Relaxed structures: Mo

In pure Mo, every Mo atom was replaced by Ti, Nb or Ta. Each began in the structure of Mo, and the atoms and the lattice relaxed within its symmetry.

Mo (Pm-3n), relaxed in PBEsol (Quantum ESPRESSO):
{"group": "Pm-3n", "cell": {"a": 4.992}, "sites": [["Mo", "2a", 0, 0, 0], ["Mo", "6c", 0, 0.5, 0.25]]}

Ti (Pm-3n), spin-polarized, unstable to distortion according to a learned potential, relaxed in PBEsol (Quantum ESPRESSO):
{"group": "Pm-3n", "cell": {"a": 5.115}, "sites": [["Ti", "2a", 0, 0, 0], ["Ti", "6c", 0, 0.5, 0.25]]}

Nb (Pm-3n), relaxed in PBEsol (Quantum ESPRESSO):
{"group": "Pm-3n", "cell": {"a": 5.233}, "sites": [["Nb", "2a", 0, 0, 0], ["Nb", "6c", 0, 0.5, 0.25]]}

Ta (Pm-3n), relaxed in PBEsol (Quantum ESPRESSO):
{"group": "Pm-3n", "cell": {"a": 5.248}, "sites": [["Ta", "2a", 0, 0, 0], ["Ta", "6c", 0, 0.5, 0.25]]}
